Relaxed structures: CdSe

Hydrostatic pressure was applied to CdSe. The atoms and the lattice relaxed at each pressure.

CdSe (P63mc), at 2 GPa, relaxed in LDA (Quantum ESPRESSO):
{"group": "P6_3mc", "cell": {"a": 4.207, "c": 6.882}, "sites": [["Cd", "2b", "1/3", "2/3", 0.9996], ["Se", "2b", "1/3", "2/3", 0.6246]]}

CdSe (P63mc), at 4 GPa, relaxed in LDA (Quantum ESPRESSO):
{"group": "P6_3mc", "cell": {"a": 4.167, "c": 6.824}, "sites": [["Cd", "2b", "1/3", "2/3", 0.9994], ["Se", "2b", "1/3", "2/3", 0.6248]]}

CdSe (P63mc), at 6 GPa, relaxed in LDA (Quantum ESPRESSO):
{"group": "P6_3mc", "cell": {"a": 4.13, "c": 6.774}, "sites": [["Cd", "2b", "1/3", "2/3", 0.9991], ["Se", "2b", "1/3", "2/3", 0.625]]}
